Crystal record: BaPdIn (P-6m2)

The starting structure is a calculated one from the Alexandria database (agm001272041).

The geometry is from r2SCAN (our DFT code, 500 eV cutoff) under symmetry constraints. Values from the hybrid HSE06 (our DFT code) follow a separate relaxation.

Computing times, on virtual CPUs of a shared AMD EPYC server
Method | k-points | One run
r2SCAN (our DFT code) | 10×10×9 | 48 s on 1 CPU
r2SCAN (VASP) | 10×10×9 | not given
r2SCAN+rVV10 (VASP) | 10×10×9 | not given
HSE06 (our DFT code) | 8×8×7 | 32 s on 4 CPUs
One run is the wall time to compute the 3-atom cell from scratch, at fixed geometry with those k-points, plus any analysis of its bands, orbitals and charges, which differs between methods.

The plasma energy is the unscreened one, from the bands' slopes on the Fermi surface, which was sampled on a fine grid of its own, and not on the k-mesh. It is not the plasmon's energy, which is shifted by transitions between bands. Among metals that have been measured, Drude fits to optical data mostly come within 10% of such values for simple and noble metals. They are up to about 40% lower for transition metals and their compounds, and lower still for strongly correlated ones. The mean over directions is a root mean square. The product ρλ of resistivity and mean free path follows from the Fermi surface alone, which was sampled on a fine grid of its own, and not on the k-mesh. It assumes one mean free path λ for all electrons, and gives neither ρ nor λ by itself. The smaller it is, the less resistivity a thin film's or wire's surfaces add. As a guide to real films it is rough: among metals that have been measured, fits to resistivity against thickness match it for some, and are larger for most, at times tenfold. The mean over directions is a harmonic one. HSE06 tends to make a metal's bands too wide and its moments too large, so a GGA is often nearer to measurement.

Hexagonal, P-6m2 (No. 187), with a = 4.706 Å, c = 4.758 Å
Pd 1d (1/3, 2/3, 1/2)
In 1f (2/3, 1/3, 1/2)
Ba 1a (0, 0, 0)

At 0 K, r2SCAN finds no imaginary vibration at the zone centre, though PBEsol in our DFT code finds an imaginary vibration in a supercell of 648 atoms, which may only come from too few k-points.

Method | Formation energy (eV/atom) | Volume per atom (Å³) | Drude plasma energy (mean over directions), in eV | Resistivity times mean free path, ρλ (mean over directions), in 10⁻¹⁶ Ω m²
r2SCAN | −0.615 | 30.42 | 4.44 | 15.6
HSE06 | −0.632 | 30.63 | n/a | n/a

It has no band gap in r2SCAN. It has none in HSE06 either. Local-orbital LDA in the program SIESTA disagrees on the volume per atom, giving 27.95 Å³.